Relaxed structures: NbVGe2Sb2

In NbVGe2Sb2, one Nb atom in 4 was replaced by Sc, Ti or Zr. All runs used one cell of 24 atoms, in which the atoms and the lattice relaxed.

NbVGe2Sb2 (P4mm), relaxed in r2SCAN+SOC:
{"group": "P4mm", "cell": {"a": 3.684, "c": 8.058}, "sites": [["Ge", "2c", 0, 0.5, 0.2528], ["Nb", "1a", 0, 0, 0.0004], ["Sb", "1a", 0, 0, 0.6215], ["Sb", "1b", 0.5, 0.5, 0.8521], ["V", "1b", 0.5, 0.5, 0.4893]]}

Sc substituting for Nb in NbVGe2Sb2 (P4mm), 1 in 4, relaxed in r2SCAN:
{"group": "I4mm", "cell": {"a": 7.382, "c": 16.243}, "sites": [["Ge", "8d", 0, 0.2501, 0.3725], ["Ge", "8d", 0, 0.2506, 0.8736], ["Nb", "2a", 0, 0, 0.0008], ["Nb", "4b", 0, 0.5, 0.4995], ["Sb", "2a", 0, 0, 0.1887], ["Sb", "2a", 0, 0, 0.6897], ["Sb", "4b", 0, 0.5, 0.189], ["Sb", "8c", 0.2471, 0.2471, 0.0749], ["Sc", "2a", 0, 0, 0.501], ["V", "8c", 0.2497, 0.2497, 0.7552]]}

Sc substituting for Nb in NbVGe2Sb2 (P4mm), 1 in 4, relaxed in PBEsol:
{"group": "I4mm", "cell": {"a": 7.321, "c": 16.123}, "sites": [["Ge", "8d", 0, 0.2499, 0.3727], ["Ge", "8d", 0, 0.2505, 0.8736], ["Nb", "2a", 0, 0, 0.0007], ["Nb", "4b", 0, 0.5, 0.4996], ["Sb", "2a", 0, 0, 0.1888], ["Sb", "2a", 0, 0, 0.6894], ["Sb", "4b", 0, 0.5, 0.1892], ["Sb", "8c", 0.2475, 0.2475, 0.0748], ["Sc", "2a", 0, 0, 0.5012], ["V", "8c", 0.2498, 0.2498, 0.7551]]}

Sc substituting for Nb in NbVGe2Sb2 (P4mm), 1 in 4, relaxed in r2SCAN+SOC:
{"group": "I4mm", "cell": {"a": 7.384, "c": 16.239}, "sites": [["Ge", "8d", 0, 0.2502, 0.3725], ["Ge", "8d", 0, 0.2506, 0.8736], ["Nb", "2a", 0, 0, 0.0009], ["Nb", "4b", 0, 0.5, 0.4995], ["Sb", "2a", 0, 0, 0.1888], ["Sb", "2a", 0, 0, 0.6899], ["Sb", "4b", 0, 0.5, 0.189], ["Sb", "8c", 0.2471, 0.2471, 0.0748], ["Sc", "2a", 0, 0, 0.501], ["V", "8c", 0.2496, 0.2496, 0.7552]]}

Ti substituting for Nb in NbVGe2Sb2 (P4mm), 1 in 4, relaxed in r2SCAN:
{"group": "I4mm", "cell": {"a": 7.358, "c": 16.118}, "sites": [["Ge", "8d", 0, 0.2482, 0.3745], ["Ge", "8d", 0, 0.2505, 0.8736], ["Nb", "2a", 0, 0, 0.0003], ["Nb", "4b", 0, 0.5, 0.4998], ["Sb", "2a", 0, 0, 0.1881], ["Sb", "2a", 0, 0, 0.6886], ["Sb", "4b", 0, 0.5, 0.1891], ["Sb", "8c", 0.2487, 0.2487, 0.5736], ["Ti", "2a", 0, 0, 0.4995], ["V", "8c", 0.2499, 0.2499, 0.2554]]}

Ti substituting for Nb in NbVGe2Sb2 (P4mm), 1 in 4, relaxed in PBEsol:
{"group": "I4mm", "cell": {"a": 7.298, "c": 16.006}, "sites": [["Ge", "8d", 0, 0.2482, 0.3746], ["Ge", "8d", 0, 0.2505, 0.8735], ["Nb", "2a", 0, 0, 0.0003], ["Nb", "4b", 0, 0.5, 0.4999], ["Sb", "2a", 0, 0, 0.1882], ["Sb", "2a", 0, 0, 0.6886], ["Sb", "4b", 0, 0.5, 0.1892], ["Sb", "8c", 0.2486, 0.2486, 0.5735], ["Ti", "2a", 0, 0, 0.4997], ["V", "8c", 0.2498, 0.2498, 0.2552]]}

Ti substituting for Nb in NbVGe2Sb2 (P4mm), 1 in 4, relaxed in r2SCAN+SOC:
{"group": "I4mm", "cell": {"a": 7.359, "c": 16.117}, "sites": [["Ge", "8d", 0, 0.2482, 0.3745], ["Ge", "8d", 0, 0.2504, 0.8736], ["Nb", "2a", 0, 0, 0.0003], ["Nb", "4b", 0, 0.5, 0.4998], ["Sb", "2a", 0, 0, 0.1882], ["Sb", "2a", 0, 0, 0.6888], ["Sb", "4b", 0, 0.5, 0.1891], ["Sb", "8c", 0.2487, 0.2487, 0.5735], ["Ti", "2a", 0, 0, 0.4995], ["V", "8c", 0.25, 0.25, 0.2554]]}

Zr substituting for Nb in NbVGe2Sb2 (P4mm), 1 in 4, relaxed in r2SCAN:
{"group": "I4mm", "cell": {"a": 7.388, "c": 16.235}, "sites": [["Ge", "8d", 0, 0.2502, 0.8737], ["Ge", "8d", 0, 0.2513, 0.3721], ["Nb", "2a", 0, 0, 0.0003], ["Nb", "4b", 0, 0.5, 0.4994], ["Sb", "2a", 0, 0, 0.1898], ["Sb", "2a", 0, 0, 0.6902], ["Sb", "4b", 0, 0.5, 0.1889], ["Sb", "8c", 0.2471, 0.2471, 0.0751], ["V", "8c", 0.2495, 0.2495, 0.7553], ["Zr", "2a", 0, 0, 0.5005]]}

Zr substituting for Nb in NbVGe2Sb2 (P4mm), 1 in 4, relaxed in PBEsol:
{"group": "I4mm", "cell": {"a": 7.326, "c": 16.125}, "sites": [["Ge", "8d", 0, 0.2501, 0.8737], ["Ge", "8d", 0, 0.2511, 0.3722], ["Nb", "2a", 0, 0, 0.0003], ["Nb", "4b", 0, 0.5, 0.4995], ["Sb", "2a", 0, 0, 0.19], ["Sb", "2a", 0, 0, 0.6899], ["Sb", "4b", 0, 0.5, 0.1891], ["Sb", "8c", 0.2473, 0.2473, 0.075], ["V", "8c", 0.2495, 0.2495, 0.7551], ["Zr", "2a", 0, 0, 0.5007]]}

Zr substituting for Nb in NbVGe2Sb2 (P4mm), 1 in 4, relaxed in r2SCAN+SOC:
{"group": "I4mm", "cell": {"a": 7.39, "c": 16.234}, "sites": [["Ge", "8d", 0, 0.2502, 0.8737], ["Ge", "8d", 0, 0.2513, 0.3721], ["Nb", "2a", 0, 0, 0.0004], ["Nb", "4b", 0, 0.5, 0.4995], ["Sb", "2a", 0, 0, 0.1899], ["Sb", "2a", 0, 0, 0.6903], ["Sb", "4b", 0, 0.5, 0.189], ["Sb", "8c", 0.2471, 0.2471, 0.075], ["V", "8c", 0.2495, 0.2495, 0.7553], ["Zr", "2a", 0, 0, 0.5006]]}
